Relaxed structures: NaBiTiSnO6

A uniaxial stress strained NaBiTiSnO6 along [11-20]. Positive strain is tensile. Indices refer to the conventional cell of the ordered crystal (R3). The atoms and the rest of the lattice relaxed, so that the only stress is the imposed one.

NaBiTiSnO6 (R3), -1% uniaxial strain along [11-20], relaxed in PBEsol (VASP):
10
Lattice="2.7359 -4.6386 -1.6066 0 -4.6345 3.2011 -2.7353 -4.6384 -1.6062" pbc="T T T"
O 0.378 -8.035 -1.645
O -1.078 -5.829 -1.144
O 1.534 -5.846 -0.383
Bi 0.003 -10.89 -0.012
Ti 0.003 -7.075 -0.02
Na 0.006 -3.82 0.001
Sn -0.002 -0.129 -0.004
O -1.603 -8.021 0.477
O 1.195 -8.039 1.151
O -0.434 -5.834 1.527

NaBiTiSnO6 (R3), -2% uniaxial strain along [11-20], relaxed in PBEsol (VASP):
10
Lattice="2.7087 -4.6523 -1.6198 -0.0006 -4.643 3.2115 -2.7072 -4.6519 -1.6183" pbc="T T T"
O 0.369 -8.059 -1.66
O -1.059 -5.835 -1.145
O 1.531 -5.87 -0.391
Bi 0.004 -10.918 -0.027
Ti 0.006 -7.095 -0.044
Na 0.012 -3.836 0.002
Sn -0.003 -0.126 -0.009
O -1.599 -8.03 0.471
O 1.169 -8.065 1.149
O -0.425 -5.845 1.531

NaBiTiSnO6 (R3), -3% uniaxial strain along [11-20], relaxed in PBEsol (VASP):
10
Lattice="2.6817 -4.6664 -1.6344 -0.0013 -4.6511 3.2218 -2.679 -4.6658 -1.6314" pbc="T T T"
O 0.358 -8.085 -1.676
O -1.038 -5.841 -1.148
O 1.529 -5.896 -0.4
Ti 0.008 -7.117 -0.069
Bi 0.003 -10.947 -0.044
Na 0.018 -3.853 0.002
Sn -0.006 -0.124 -0.013
O -1.595 -8.039 0.465
O 1.143 -8.091 1.147
O -0.415 -5.853 1.534

NaBiTiSnO6 (R3), -3% uniaxial strain along [11-20], other dimensions held, relaxed in PBEsol (VASP):
10
Lattice="2.6803 -4.6258 -1.5953 0 -4.6258 3.1907 -2.6803 -4.6258 -1.5953" pbc="T T T"
O 0.384 -8.021 -1.63
O -1.047 -5.805 -1.123
O 1.516 -5.843 -0.376
Bi -0.001 -10.843 -0.004
Ti 0.004 -7.067 -0.027
Na 0.012 -3.816 0.011
Sn -0.003 -0.119 -0.006
O -1.592 -7.998 0.462
O 1.143 -8.033 1.172
O -0.416 -5.817 1.522
